Relaxed structures: W2SSe3

The S and Se atoms of W2SSe3 were arranged in different patterns on the sites that they share. All patterns used one cell of 12 atoms with 8 of these sites, and the atoms and the lattice relaxed.

W2SSe3 (P-3m1), P-3m1 order with 20% unlike pairs, relaxed in rev-vdW-DF2 (VASP):
{"group": "P-3m1", "cell": {"a": 3.268, "c": 25.847}, "sites": [["S", "2d", "1/3", "2/3", 0.8129], ["Se", "2d", "1/3", "2/3", 0.307], ["Se", "2d", "1/3", "2/3", 0.4386], ["Se", "2d", "1/3", "2/3", 0.9384], ["W", "2d", "1/3", "2/3", 0.1278], ["W", "2d", "1/3", "2/3", 0.6272]]}

W2SSe3 (P-6m2), relaxed in rev-vdW-DF2 (VASP):
{"group": "P-6m2", "cell": {"a": 3.267, "c": 25.854}, "sites": [["S", "2i", "2/3", "1/3", 0.0598], ["Se", "2h", "1/3", "2/3", 0.1798], ["Se", "2h", "1/3", "2/3", 0.3114], ["Se", "2i", "2/3", "1/3", 0.4342], ["W", "1c", "1/3", "2/3", 0], ["W", "1d", "1/3", "2/3", 0.5], ["W", "2i", "2/3", "1/3", 0.2456]]}

W2SSe3 (P-3m1), P-3m1 order with 5% unlike pairs, relaxed in rev-vdW-DF2 (VASP):
{"group": "P-3m1", "cell": {"a": 3.268, "c": 25.855}, "sites": [["S", "2d", "1/3", "2/3", 0.0587], ["Se", "2d", "1/3", "2/3", 0.1841], ["Se", "2d", "1/3", "2/3", 0.5614], ["Se", "2d", "1/3", "2/3", 0.6929], ["W", "2d", "1/3", "2/3", 0.3728], ["W", "2d", "1/3", "2/3", 0.8821]]}
